Relaxed structures: CdGeP2

In CdGeP2, one Cd atom in 10 was replaced by Te or Pb. All runs used one cell of 40 atoms, in which the atoms and the lattice relaxed.

CdGeP2 (I-42d), relaxed in HSE12s:
{"group": "I-42d", "cell": {"a": 5.761, "c": 10.816}, "sites": [["Cd", "4a", 0, 0, 0], ["Ge", "4b", 0, 0, 0.5], ["P", "8d", 0.2151, 0.25, 0.625]]}

Te substituting for Cd in CdGeP2 (I-42d), 1 in 10, relaxed in HSE06:
40
Lattice="2.9159 8.8045 -5.3301 8.7171 -2.9066 -5.3008 -8.7503 2.9169 -5.3608" pbc="T T T"
Ge -0.13 8.728 -13.386
Cd 2.823 5.884 -13.329
P 4.28 4.233 -11.979
P 1.37 7.533 -12.009
P -1.523 10.028 -12.037
Ge 2.881 2.892 -10.666
Cd -0.142 5.887 -10.737
Cd 5.816 5.864 -10.66
Ge -2.962 8.787 -10.702
Ge 2.906 8.772 -10.725
Cd -0.113 0.093 -10.512
P 4.15 1.396 -9.37
P 1.805 4.66 -9.44
P -4.211 10.221 -9.368
P 7.371 4.319 -9.302
P -1.7 7.372 -9.343
P 4.225 7.413 -9.341
P -1.767 1.47 -9.138
Ge -3.023 5.928 -8.087
Ge 2.965 -0.15 -8.024
Cd 5.759 2.828 -7.974
Ge 3.036 5.982 -7.953
Cd 0.086 8.755 -8.044
Te 0.404 3.397 -7.806
P -1.519 4.744 -6.751
P 4.429 -1.351 -6.662
P 1.581 1.084 -6.678
P -7.347 4.576 -6.655
P 4.368 4.578 -6.664
P 7.227 1.208 -6.61
P 1.501 7.153 -6.627
Cd -2.877 2.873 -5.481
Cd 2.847 2.925 -5.36
Ge -0.002 5.883 -5.342
Ge 5.806 -0.083 -5.25
P -1.238 1.465 -4.07
P 4.539 1.489 -4.03
P 1.225 4.388 -4.007
Ge -0.017 2.92 -2.676
Cd 2.924 0.064 -2.638

Te substituting for Cd in CdGeP2 (I-42d), 1 in 10, relaxed in PBEsol:
40
Lattice="2.9104 8.7249 -5.3169 8.6741 -2.8784 -5.2989 -8.6885 2.8875 -5.3277" pbc="T T T"
Cd 2.812 5.841 -13.291
Ge -0.124 8.629 -13.35
P 4.264 4.233 -11.953
P 1.363 7.434 -11.964
P -1.499 9.955 -12.005
Cd -0.12 5.816 -10.669
Ge -2.922 8.706 -10.66
Ge 2.892 8.699 -10.703
Ge 2.895 2.864 -10.64
Cd 5.792 5.812 -10.636
Cd -0.106 0.101 -10.46
P 4.172 1.369 -9.351
P 1.838 4.635 -9.433
P 7.307 4.261 -9.303
P -1.644 7.31 -9.298
P 4.256 7.374 -9.328
P -4.196 10.122 -9.327
P -1.706 1.47 -9.045
Ge 2.976 -0.162 -8.01
Cd 5.739 2.79 -7.959
Ge -3.001 5.889 -8.049
Cd 0.111 8.674 -8.013
Ge 3.055 5.95 -7.934
Te 0.432 3.311 -7.818
P 1.598 1.096 -6.659
P 4.365 4.512 -6.659
P -1.531 4.661 -6.733
P 4.427 -1.366 -6.627
P 7.198 1.217 -6.593
P -7.297 4.501 -6.61
P 1.513 7.109 -6.597
Cd -2.855 2.841 -5.467
Cd 2.838 2.927 -5.354
Ge -0.005 5.811 -5.348
Ge 5.794 -0.075 -5.22
P -1.253 1.453 -4.053
P 4.494 1.494 -4.036
P 1.24 4.349 -3.998
Ge -0.01 2.891 -2.664
Cd 2.92 0.09 -2.633

Te substituting for Cd in CdGeP2 (I-42d), 1 in 10, relaxed in r2SCAN:
40
Lattice="2.928 8.7997 -5.3192 8.7327 -2.9033 -5.2982 -8.7577 2.91 -5.3428" pbc="T T T"
Ge -0.128 8.714 -13.358
Cd 2.834 5.885 -13.304
P 4.297 4.237 -11.967
P 1.378 7.523 -11.983
P -1.516 10.021 -12.01
Ge 2.903 2.891 -10.655
Cd -0.129 5.875 -10.705
Ge -2.954 8.777 -10.675
Ge 2.913 8.771 -10.707
Cd 5.831 5.862 -10.645
Cd -0.111 0.092 -10.491
P 4.167 1.392 -9.355
P 1.834 4.656 -9.432
P 7.379 4.311 -9.293
P -1.687 7.364 -9.318
P 4.247 7.418 -9.328
P -4.211 10.211 -9.345
P -1.767 1.458 -9.111
Ge -3.015 5.923 -8.061
Ge 2.976 -0.152 -8.017
Cd 5.773 2.822 -7.96
Cd 0.097 8.749 -8.027
Ge 3.054 5.985 -7.942
Te 0.431 3.358 -7.808
P 4.441 -1.352 -6.65
P 4.385 4.576 -6.656
P -1.525 4.723 -6.733
P 1.606 1.083 -6.649
P 7.245 1.209 -6.597
P -7.35 4.565 -6.632
P 1.51 7.149 -6.612
Cd -2.881 2.869 -5.469
Cd 2.862 2.943 -5.34
Ge -0.005 5.874 -5.336
Ge 5.818 -0.079 -5.24
P -1.241 1.466 -4.06
P 4.549 1.495 -4.024
P 1.228 4.39 -3.994
Ge -0.014 2.917 -2.668
Cd 2.932 0.072 -2.635

Te substituting for Cd in CdGeP2 (I-42d), 1 in 10, relaxed in HSE12s:
40
Lattice="2.9143 8.8073 -5.3169 8.7124 -2.9063 -5.2855 -8.7466 2.918 -5.3478" pbc="T T T"
Cd 2.821 5.886 -13.294
Ge -0.131 8.731 -13.35
P 1.37 7.542 -11.978
P -1.524 10.025 -12.006
P 4.277 4.23 -11.945
Cd -0.141 5.892 -10.711
Ge -2.962 8.789 -10.674
Ge 2.906 8.776 -10.699
Ge 2.877 2.895 -10.634
Cd 5.815 5.867 -10.631
Cd -0.109 0.096 -10.48
P 1.804 4.663 -9.411
P 4.142 1.397 -9.345
P 7.373 4.321 -9.276
P -1.706 7.375 -9.319
P 4.216 7.415 -9.316
P -4.202 10.223 -9.342
P -1.774 1.468 -9.114
Ge -3.023 5.931 -8.068
Ge 2.965 -0.149 -8
Cd 5.754 2.83 -7.953
Cd 0.086 8.759 -8.024
Ge 3.033 5.985 -7.93
Te 0.391 3.406 -7.794
P 1.573 1.082 -6.669
P -1.512 4.753 -6.738
P 4.428 -1.346 -6.642
P 7.224 1.204 -6.591
P -7.344 4.585 -6.638
P 4.364 4.585 -6.646
P 1.501 7.153 -6.608
Cd -2.873 2.875 -5.471
Cd 2.841 2.92 -5.353
Ge 0.002 5.886 -5.327
Ge 5.804 -0.081 -5.234
P -1.231 1.466 -4.061
P 4.54 1.49 -4.019
P 1.221 4.388 -3.998
Ge -0.018 2.921 -2.67
Cd 2.921 0.063 -2.63

Pb substituting for Cd in CdGeP2 (I-42d), 1 in 10, relaxed in HSE06:
{"group": "I-4", "cell": {"a": 13.018, "c": 10.802}, "sites": [["Cd", "2b", 0, 0, 0.5], ["Cd", "8g", 0.0995, 0.7019, 0.0028], ["Cd", "8g", 0.1029, 0.203, 0.2494], ["Ge", "2a", 0, 0, 0], ["Ge", "2c", 0, 0.5, 0.25], ["Ge", "8g", 0.0986, 0.1949, 0.7505], ["Ge", "8g", 0.1004, 0.703, 0.4981], ["P", "8g", 0.0382, 0.8577, 0.8757], ["P", "8g", 0.0474, 0.3227, 0.6144], ["P", "8g", 0.0578, 0.3652, 0.1238], ["P", "8g", 0.0597, 0.8429, 0.3721], ["P", "8g", 0.2339, 0.2564, 0.8739], ["Pb", "2d", 0, 0.5, 0.75]]}

Pb substituting for Cd in CdGeP2 (I-42d), 1 in 10, relaxed in PBEsol:
{"group": "I-4", "cell": {"a": 12.902, "c": 10.817}, "sites": [["Cd", "2b", 0, 0, 0.5], ["Cd", "8g", 0.0992, 0.7021, 0.0029], ["Cd", "8g", 0.1029, 0.2031, 0.2497], ["Ge", "2a", 0, 0, 0], ["Ge", "2c", 0, 0.5, 0.25], ["Ge", "8g", 0.0984, 0.1946, 0.7506], ["Ge", "8g", 0.1008, 0.7029, 0.4979], ["P", "8g", 0.0404, 0.8569, 0.8756], ["P", "8g", 0.0483, 0.324, 0.6139], ["P", "8g", 0.0569, 0.3634, 0.1241], ["P", "8g", 0.0578, 0.8437, 0.3725], ["P", "8g", 0.2355, 0.2554, 0.8738], ["Pb", "2d", 0, 0.5, 0.75]]}

Pb substituting for Cd in CdGeP2 (I-42d), 1 in 10, relaxed in r2SCAN:
{"group": "I-4", "cell": {"a": 13.014, "c": 10.791}, "sites": [["Cd", "2b", 0, 0, 0.5], ["Cd", "8g", 0.0995, 0.7021, 0.003], ["Cd", "8g", 0.1029, 0.2031, 0.2494], ["Ge", "2a", 0, 0, 0], ["Ge", "2c", 0, 0.5, 0.25], ["Ge", "8g", 0.0985, 0.1948, 0.7504], ["Ge", "8g", 0.1003, 0.7029, 0.4981], ["P", "8g", 0.0386, 0.8576, 0.8756], ["P", "8g", 0.0477, 0.3227, 0.6141], ["P", "8g", 0.0577, 0.365, 0.1238], ["P", "8g", 0.0593, 0.8429, 0.3722], ["P", "8g", 0.2341, 0.2563, 0.8738], ["Pb", "2d", 0, 0.5, 0.75]]}

Pb substituting for Cd in CdGeP2 (I-42d), 1 in 10, relaxed in HSE12s:
{"group": "I-4", "cell": {"a": 13.016, "c": 10.771}, "sites": [["Cd", "2b", 0, 0, 0.5], ["Cd", "8g", 0.0996, 0.7019, 0.0027], ["Cd", "8g", 0.1029, 0.203, 0.2495], ["Ge", "2a", 0, 0, 0], ["Ge", "2c", 0, 0.5, 0.25], ["Ge", "8g", 0.0986, 0.1949, 0.7504], ["Ge", "8g", 0.1003, 0.7029, 0.4982], ["P", "8g", 0.0378, 0.8579, 0.8756], ["P", "8g", 0.0472, 0.3225, 0.6146], ["P", "8g", 0.0579, 0.3656, 0.1237], ["P", "8g", 0.0601, 0.8426, 0.3722], ["P", "8g", 0.2335, 0.2566, 0.8739], ["Pb", "2d", 0, 0.5, 0.75]]}
